Relaxed structures: BiOCl

In a sheet of BiOCl, every Cl atom was replaced by F, Br or I. Each began in the structure of BiOCl, and the atoms and the in-plane lattice relaxed within its symmetry.

A sheet of BiOCl, relaxed in r2SCAN (VASP):
6
Lattice="3.8677 0 0 0 3.8677 0 0 0 18.2008" pbc="T T F"
Cl 1.934 0 6.437
Bi 0 1.934 7.83
O 0 0 9.1
O 1.934 1.934 9.1
Bi 1.934 0 10.371
Cl 0 1.934 11.764

A sheet of BiOF, unstable to distortion according to a learned potential, relaxed in r2SCAN (VASP):
6
Lattice="3.6798 0 0 0 3.6798 0 0 0 17.8867" pbc="T T F"
F 1.84 0 6.838
Bi 0 1.84 7.627
O 0 0 8.943
O 1.84 1.84 8.943
Bi 1.84 0 10.26
F 0 1.84 11.049

A sheet of BiOF, unstable to distortion according to a learned potential, relaxed in PBEsol (GPAW):
6
Lattice="3.6499 0 0 0 3.6499 0 0 0 17.8867" pbc="T T F"
F 1.825 0 6.826
Bi 0 1.825 7.619
O 0 0 8.943
O 1.825 1.825 8.943
Bi 1.825 0 10.268
F 0 1.825 11.06

A sheet of BiOBr, relaxed in r2SCAN (VASP):
6
Lattice="3.9175 0 0 0 3.9175 0 0 0 18.4988" pbc="T T F"
Br 1.959 0 6.396
Bi 0 1.959 7.994
O 0 0 9.249
O 1.959 1.959 9.249
Bi 1.959 0 10.505
Br 0 1.959 12.103

A sheet of BiOI, relaxed in r2SCAN (VASP):
6
Lattice="4.0054 0 0 0 4.0054 0 0 0 18.732" pbc="T T F"
I 2.003 0 6.277
Bi 0 2.003 8.141
O 0 0 9.366
O 2.003 2.003 9.366
Bi 2.003 0 10.59
I 0 2.003 12.455

A sheet of BiOI, relaxed in PBEsol (GPAW):
6
Lattice="3.972 0 0 0 3.972 0 0 0 18.732" pbc="T T F"
I 1.986 0 6.309
Bi 0 1.986 8.137
O 0 0 9.366
O 1.986 1.986 9.366
Bi 1.986 0 10.595
I 0 1.986 12.422

A sheet of BiOBr, held on the lattice of BiOCl, relaxed in r2SCAN (VASP):
6
Lattice="3.8679 0 0 0 3.8679 0 0 0 18.2008" pbc="T T F"
Br 1.934 0 6.203
Bi 0 1.934 7.827
O 0 0 9.1
O 1.934 1.934 9.1
Bi 1.934 0 10.374
Br 0 1.934 11.997

A sheet of BiOBr, held on the lattice of BiOCl, relaxed in PBEsol (GPAW):
6
Lattice="3.8415 0 0 0 3.8415 0 0 0 18.2008" pbc="T T F"
Br 1.921 0 6.228
Bi 0 1.921 7.823
O 0 0 9.1
O 1.921 1.921 9.1
Bi 1.921 0 10.378
Br 0 1.921 11.973
